Relaxed structures: Ge5Si

In Ge5Si, every Si atom was replaced by C or Sn. Each began in the structure of Ge5Si, and the atoms and the lattice relaxed within its symmetry.

Ge5Si (P-3m1), relaxed in r2SCAN:
{"group": "P-3m1", "cell": {"a": 3.964, "c": 19.651}, "sites": [["Ge", "2d", "1/3", "2/3", 0.0214], ["Ge", "2d", "1/3", "2/3", 0.1467], ["Ge", "2d", "1/3", "2/3", 0.3528], ["Ge", "2d", "1/3", "2/3", 0.4786], ["Ge", "2d", "1/3", "2/3", 0.8101], ["Si", "2d", "1/3", "2/3", 0.6872]]}

Ge5Si (P-3m1), relaxed in PBEsol:
{"group": "P-3m1", "cell": {"a": 3.966, "c": 19.608}, "sites": [["Ge", "2d", "1/3", "2/3", 0.0215], ["Ge", "2d", "1/3", "2/3", 0.147], ["Ge", "2d", "1/3", "2/3", 0.3528], ["Ge", "2d", "1/3", "2/3", 0.4787], ["Ge", "2d", "1/3", "2/3", 0.8099], ["Si", "2d", "1/3", "2/3", 0.6868]]}

Ge5Si (P-3m1), relaxed in r2SCAN+rVV10:
{"group": "P-3m1", "cell": {"a": 3.951, "c": 19.594}, "sites": [["Ge", "2d", "1/3", "2/3", 0.0214], ["Ge", "2d", "1/3", "2/3", 0.1467], ["Ge", "2d", "1/3", "2/3", 0.3529], ["Ge", "2d", "1/3", "2/3", 0.4786], ["Ge", "2d", "1/3", "2/3", 0.8101], ["Si", "2d", "1/3", "2/3", 0.6872]]}

Ge5C (P-3m1), relaxed in r2SCAN:
{"group": "P-3m1", "cell": {"a": 3.762, "c": 18.749}, "sites": [["C", "2d", "1/3", "2/3", 0.687], ["Ge", "2d", "1/3", "2/3", 0.0252], ["Ge", "2d", "1/3", "2/3", 0.1545], ["Ge", "2d", "1/3", "2/3", 0.3441], ["Ge", "2d", "1/3", "2/3", 0.4754], ["Ge", "2d", "1/3", "2/3", 0.794]]}

Ge5C (P-3m1), relaxed in PBEsol:
{"group": "P-3m1", "cell": {"a": 3.747, "c": 18.783}, "sites": [["C", "2d", "1/3", "2/3", 0.6862], ["Ge", "2d", "1/3", "2/3", 0.0257], ["Ge", "2d", "1/3", "2/3", 0.1546], ["Ge", "2d", "1/3", "2/3", 0.3436], ["Ge", "2d", "1/3", "2/3", 0.4746], ["Ge", "2d", "1/3", "2/3", 0.7926]]}

Ge5C (P-3m1), relaxed in r2SCAN+rVV10:
{"group": "P-3m1", "cell": {"a": 3.748, "c": 18.704}, "sites": [["C", "2d", "1/3", "2/3", 0.6868], ["Ge", "2d", "1/3", "2/3", 0.0253], ["Ge", "2d", "1/3", "2/3", 0.1544], ["Ge", "2d", "1/3", "2/3", 0.3442], ["Ge", "2d", "1/3", "2/3", 0.4752], ["Ge", "2d", "1/3", "2/3", 0.7939]]}

Ge5Sn (P-3m1), relaxed in r2SCAN:
{"group": "P-3m1", "cell": {"a": 4.109, "c": 20.372}, "sites": [["Ge", "2d", "1/3", "2/3", 0.0194], ["Ge", "2d", "1/3", "2/3", 0.1412], ["Ge", "2d", "1/3", "2/3", 0.3598], ["Ge", "2d", "1/3", "2/3", 0.4806], ["Ge", "2d", "1/3", "2/3", 0.8199], ["Sn", "2d", "1/3", "2/3", 0.6895]]}

Ge5Sn (P-3m1), relaxed in PBEsol:
{"group": "P-3m1", "cell": {"a": 4.105, "c": 20.328}, "sites": [["Ge", "2d", "1/3", "2/3", 0.0192], ["Ge", "2d", "1/3", "2/3", 0.1413], ["Ge", "2d", "1/3", "2/3", 0.3598], ["Ge", "2d", "1/3", "2/3", 0.4808], ["Ge", "2d", "1/3", "2/3", 0.82], ["Sn", "2d", "1/3", "2/3", 0.6896]]}

Ge5Sn (P-3m1), relaxed in r2SCAN+rVV10:
{"group": "P-3m1", "cell": {"a": 4.092, "c": 20.299}, "sites": [["Ge", "2d", "1/3", "2/3", 0.0194], ["Ge", "2d", "1/3", "2/3", 0.1412], ["Ge", "2d", "1/3", "2/3", 0.3599], ["Ge", "2d", "1/3", "2/3", 0.4806], ["Ge", "2d", "1/3", "2/3", 0.8199], ["Sn", "2d", "1/3", "2/3", 0.6896]]}
